Y2InN (R-3m)

The starting structure is a calculated one from the Alexandria database (agm001936588).

We optimised the atoms and lattice with plane-wave r2SCAN in our DFT code, keeping the symmetry. For comparison we relaxed it with PBEsol (our DFT code).

Computing times, on virtual CPUs of a shared AMD EPYC server
Method | k-points | One run
r2SCAN (our DFT code) | 12×12×12 | 57 s on 1 CPU
PBEsol (our DFT code) | 12×12×12 | 36 s on 1 CPU
LAK (VASP) | 12×12×12 | not given
HSE06 (our DFT code) | 10×10×10 | 32 s on 8 CPUs
One run is the wall time to compute the 4-atom cell from scratch, at fixed geometry with those k-points, plus any analysis of its bands, orbitals and charges, which differs between methods.

The plasma energy is the unscreened one, from the bands' slopes on the Fermi surface, which was sampled on a fine grid of its own, and not on the k-mesh. It is not the plasmon's energy, which is shifted by transitions between bands. Among metals that have been measured, Drude fits to optical data mostly come within 10% of such values for simple and noble metals. They are up to about 40% lower for transition metals and their compounds, and lower still for strongly correlated ones. The mean over directions is a root mean square, and can be far from the value in any one direction: here the values in the basal plane and along c differ by a factor of up to 1.6. The resistivity is only the part that phonons cause in a perfect, ordered crystal, by the Boltzmann equation with harmonic phonons and no thermal expansion. In tests, half of 74 compounds measured 1.1 to 2 times r2SCAN's value, or 1.2 to 2.1 times PBEsol's, in part from their defects. A quarter measured more, carbides often several times as much, and a few about a third less than was computed. The mean over directions is the inverse of the mean conductivity, and is near a polycrystal's value.

Method | Formation energy (eV/atom) | Volume per atom (Å³) | Resistivity from phonons at 300 K (mean over directions), in μΩ cm | Drude plasma energy (mean over directions), in eV
r2SCAN | −1.219 | 21.13 | 37.9 | 4.13
PBEsol | −1.146 | 20.52 | 34.4 | 3.97

It has no band gap in r2SCAN, and the states at the Fermi level are mainly Y d and In p. It has none in HSE06 either.

At 0 K, r2SCAN finds no imaginary vibration in a supercell of 256 atoms.

data_Y2InN
_symmetry_space_group_name_H-M 'R-3m'
_symmetry_Int_Tables_number 166
_cell_length_a 3.537
_cell_length_b 3.537
_cell_length_c 23.414
_cell_angle_alpha 90
_cell_angle_beta 90
_cell_angle_gamma 120
loop_
_atom_site_label
_atom_site_fract_x
_atom_site_fract_y
_atom_site_fract_z
N1 0 0 0.5
Y1 0 0 0.2237
In1 0 0 0